Monoclinic Hf3TiRh4Si4 from first principles

This crystal was built from TiRhSi (Pnma) by replacing 75% of the Ti by Hf in an ordered pattern, then rearranging the Ti and Hf atoms into a pattern of space group Cm.

How was it computed?
We optimised the atoms and lattice with plane-wave r2SCAN in our DFT code, keeping the symmetry. We then ran the hybrid HSE06 (our DFT code) on the result.

Computing times, on virtual CPUs of a shared AMD EPYC server
Method | k-points | One run
r2SCAN (our DFT code) | 5×5×5 | 4.2 min on 2 CPUs
r2SCAN (VASP) | 5×5×5 | not given
HSE06 (our DFT code) | 5×5×5 | 2.7 min on 16 CPUs
HSE12 (our DFT code) | 5×5×5 | 2.6 min on 16 CPUs
One run is the wall time to compute the 24-atom cell from scratch, at fixed geometry with those k-points, plus any analysis of its bands, orbitals and charges, which differs between methods.

HSE06 tends to make a metal's bands too wide and its moments too large, so a GGA is often nearer to measurement. The density of states is a broadened average over interpolated bands, and can be 20% or more from the value at the Fermi level itself. The k-mesh alone can make changes of about 3% in the density of states, so its trend here is hardly resolved.

Where are the atoms?
The crystal is monoclinic, Cm (No. 8), with a = 12.874 Å, b = 7.757 Å, c = 9.780 Å, β = 131.2°. Its sites are Si 2a (0.5433, 0, 0.602), 2a (0.0507, 0, 0.620), 4b (0.2020, 0.258, 0.375), 4b (0.3243, 0.251, 0.119), 2a (0.9330, 0, 0.883), 2a (0.4336, 0, 0.885); Ti 2a (0.5237, 0, 0.310), 2a (0.7062, 0, 0.179); Hf 2a (0.0244, 0, 0.314), 4b (0.2287, 0.252, 0.680), 4b (0.0459, 0.256, 0.814), 2a (0.2126, 0, 0.187); Rh 2a (0.7671, 0, 0.929), 2a (0.2708, 0, 0.937), 4b (0.4841, 0.249, 0.064), 4b (0.4171, 0.254, 0.430), 2a (0.8366, 0, 0.565), 2a (0.3307, 0, 0.560).

What is known of its stability?
At 0 K, the machine-learned potential PET-OMAD-S finds no imaginary vibration at the zone centre.

What does the calculation predict?
Property | Method and value
Formation energy (eV/atom) | r2SCAN gives −1.093
Volume per atom (Å³) | r2SCAN gives 15.32
Density of states within 0.4 eV of E_F (states/eV per atom) | r2SCAN gives 0.61, HSE06 gives 0.50

It has no band gap in r2SCAN, and the states at the Fermi level are mainly Hf d, Rh d and Ti d. It has none in HSE06 or HSE12 either.